Relaxed structures: Ga4AlAs2Sb3

In Ga4AlAs2Sb3, every Sb atom was replaced by P or Bi. Each began in the structure of Ga4AlAs2Sb3, and the atoms and the lattice relaxed within its symmetry.

Ga4AlAs2Sb3 (Imm2), relaxed in HISS (our DFT code):
{"group": "Imm2", "cell": {"a": 4.188, "b": 20.914, "c": 5.923}, "sites": [["Al", "2b", 0, 0.5, 0.9845], ["As", "4d", 0, 0.4025, 0.7491], ["Ga", "4d", 0, 0.1005, 0.0192], ["Ga", "4d", 0, 0.3068, 0.9879], ["Sb", "2a", 0, 0, 0.753], ["Sb", "4d", 0, 0.2002, 0.75]]}

Ga4AlAs2Sb3 (Imm2), relaxed in LDA (CP2K):
{"group": "Imm2", "cell": {"a": 4.17, "b": 20.804, "c": 5.885}, "sites": [["Al", "2b", 0, 0.5, 0.0146], ["As", "4d", 0, 0.4027, 0.2511], ["Ga", "4d", 0, 0.1006, 0.9812], ["Ga", "4d", 0, 0.307, 0.0117], ["Sb", "2a", 0, 0, 0.2477], ["Sb", "4d", 0, 0.2004, 0.2498]]}

Ga4AlAs2P3 (Imm2), relaxed in r2SCAN (our DFT code):
{"group": "Imm2", "cell": {"a": 3.918, "b": 19.588, "c": 5.538}, "sites": [["Al", "2b", 0, 0.5, 0.9924], ["As", "4d", 0, 0.3986, 0.2493], ["Ga", "4d", 0, 0.1002, 0.0099], ["Ga", "4d", 0, 0.2965, 0.9938], ["P", "2a", 0, 0, 0.2505], ["P", "4d", 0, 0.2002, 0.2505]]}

Ga4AlAs2P3 (Imm2), relaxed in PBEsol (our DFT code):
{"group": "Imm2", "cell": {"a": 3.912, "b": 19.554, "c": 5.527}, "sites": [["Al", "2b", 0, 0.5, 0.9924], ["As", "4d", 0, 0.3983, 0.2494], ["Ga", "4d", 0, 0.1002, 0.0103], ["Ga", "4d", 0, 0.2963, 0.9934], ["P", "2a", 0, 0, 0.25], ["P", "4d", 0, 0.2001, 0.2507]]}

Ga4AlAs2P3 (Imm2), relaxed in HISS (our DFT code):
{"group": "Imm2", "cell": {"a": 3.902, "b": 19.506, "c": 5.515}, "sites": [["Al", "2b", 0, 0.5, 0.0075], ["As", "4d", 0, 0.3985, 0.7504], ["Ga", "4d", 0, 0.1003, 0.9901], ["Ga", "4d", 0, 0.2966, 0.0062], ["P", "2a", 0, 0, 0.7499], ["P", "4d", 0, 0.2002, 0.7496]]}

Ga4AlAs2P3 (Imm2), relaxed in HSE06 (our DFT code):
{"group": "Imm2", "cell": {"a": 3.926, "b": 19.629, "c": 5.55}, "sites": [["Al", "2b", 0, 0.5, 0.0075], ["As", "4d", 0, 0.3987, 0.7508], ["Ga", "4d", 0, 0.1001, 0.99], ["Ga", "4d", 0, 0.2966, 0.0063], ["P", "2a", 0, 0, 0.7486], ["P", "4d", 0, 0.2002, 0.7498]]}

Ga4AlAs2P3 (Imm2), relaxed in LDA (CP2K):
{"group": "Imm2", "cell": {"a": 3.885, "b": 19.419, "c": 5.49}, "sites": [["Al", "2b", 0, 0.5, 0.9926], ["As", "4d", 0, 0.3984, 0.2491], ["Ga", "4d", 0, 0.1002, 0.0104], ["Ga", "4d", 0, 0.2963, 0.9933], ["P", "2a", 0, 0, 0.2508], ["P", "4d", 0, 0.2001, 0.2505]]}

Ga4AlAs2Bi3 (Imm2), relaxed in PBEsol (our DFT code):
{"group": "Imm2", "cell": {"a": 4.283, "b": 21.387, "c": 6.072}, "sites": [["Al", "2b", 0, 0.5, 0.0218], ["As", "4d", 0, 0.4045, 0.2534], ["Bi", "2a", 0, 0, 0.2483], ["Bi", "4d", 0, 0.2016, 0.2471], ["Ga", "4d", 0, 0.1007, 0.9738], ["Ga", "4d", 0, 0.3117, 0.0157]]}

Ga4AlAs2Bi3 (Imm2), relaxed in HISS (our DFT code):
{"group": "Imm2", "cell": {"a": 4.265, "b": 21.299, "c": 6.043}, "sites": [["Al", "2b", 0, 0.5, 0.9787], ["As", "4d", 0, 0.4039, 0.748], ["Bi", "2a", 0, 0, 0.7517], ["Bi", "4d", 0, 0.2008, 0.7516], ["Ga", "4d", 0, 0.1004, 0.0256], ["Ga", "4d", 0, 0.3104, 0.9845]]}

Ga4AlAs2Bi3 (Imm2), relaxed in HSE06 (our DFT code):
{"group": "Imm2", "cell": {"a": 4.298, "b": 21.453, "c": 6.085}, "sites": [["Al", "2b", 0, 0.5, 0.0216], ["As", "4d", 0, 0.4043, 0.2522], ["Bi", "2a", 0, 0, 0.2497], ["Bi", "4d", 0, 0.2011, 0.2478], ["Ga", "4d", 0, 0.1004, 0.9746], ["Ga", "4d", 0, 0.3109, 0.0148]]}

Ga4AlAs2Bi3 (Imm2), relaxed in LDA (CP2K):
{"group": "Imm2", "cell": {"a": 4.245, "b": 21.174, "c": 6.005}, "sites": [["Al", "2b", 0, 0.5, 0.9801], ["As", "4d", 0, 0.4043, 0.7474], ["Bi", "2a", 0, 0, 0.7514], ["Bi", "4d", 0, 0.2012, 0.7519], ["Ga", "4d", 0, 0.1007, 0.0254], ["Ga", "4d", 0, 0.3107, 0.9846]]}

Ga4AlAs2Bi3 (Imm2), held on the lattice of Ga4AlAs2Sb3, relaxed in r2SCAN (our DFT code):
{"group": "Imm2", "cell": {"a": 4.216, "b": 21.025, "c": 5.948}, "sites": [["Al", "2b", 0, 0.5, 0.0218], ["As", "4d", 0, 0.4045, 0.2539], ["Bi", "2a", 0, 0, 0.2484], ["Bi", "4d", 0, 0.2016, 0.2472], ["Ga", "4d", 0, 0.1008, 0.9736], ["Ga", "4d", 0, 0.3117, 0.0152]]}

Ga4AlAs2Bi3 (Imm2), held on the lattice of Ga4AlAs2Sb3, relaxed in PBEsol (our DFT code):
{"group": "Imm2", "cell": {"a": 4.206, "b": 20.97, "c": 5.931}, "sites": [["Al", "2b", 0, 0.5, 0.0216], ["As", "4d", 0, 0.4048, 0.2557], ["Bi", "2a", 0, 0, 0.2477], ["Bi", "4d", 0, 0.2025, 0.2463], ["Ga", "4d", 0, 0.1013, 0.974], ["Ga", "4d", 0, 0.3126, 0.0143]]}

Ga4AlAs2Bi3 (Imm2), held on the lattice of Ga4AlAs2Sb3, relaxed in HISS (our DFT code):
{"group": "Imm2", "cell": {"a": 4.19, "b": 20.914, "c": 5.92}, "sites": [["Al", "2b", 0, 0.5, 0.9788], ["As", "4d", 0, 0.4041, 0.7467], ["Bi", "2a", 0, 0, 0.752], ["Bi", "4d", 0, 0.2012, 0.7522], ["Ga", "4d", 0, 0.1007, 0.0259], ["Ga", "4d", 0, 0.3108, 0.9847]]}

Ga4AlAs2Bi3 (Imm2), held on the lattice of Ga4AlAs2Sb3, relaxed in HSE06 (our DFT code):
{"group": "Imm2", "cell": {"a": 4.22, "b": 21.049, "c": 5.957}, "sites": [["Al", "2b", 0, 0.5, 0.0214], ["As", "4d", 0, 0.4045, 0.2538], ["Bi", "2a", 0, 0, 0.2491], ["Bi", "4d", 0, 0.2016, 0.2471], ["Ga", "4d", 0, 0.1007, 0.9744], ["Ga", "4d", 0, 0.3115, 0.0145]]}

Ga4AlAs2Bi3 (Imm2), held on the lattice of Ga4AlAs2Sb3, relaxed in LDA (CP2K):
{"group": "Imm2", "cell": {"a": 4.174, "b": 20.804, "c": 5.882}, "sites": [["Al", "2b", 0, 0.5, 0.9803], ["As", "4d", 0, 0.4046, 0.7459], ["Bi", "2a", 0, 0, 0.7517], ["Bi", "4d", 0, 0.2017, 0.7525], ["Ga", "4d", 0, 0.101, 0.0254], ["Ga", "4d", 0, 0.3113, 0.9852]]}
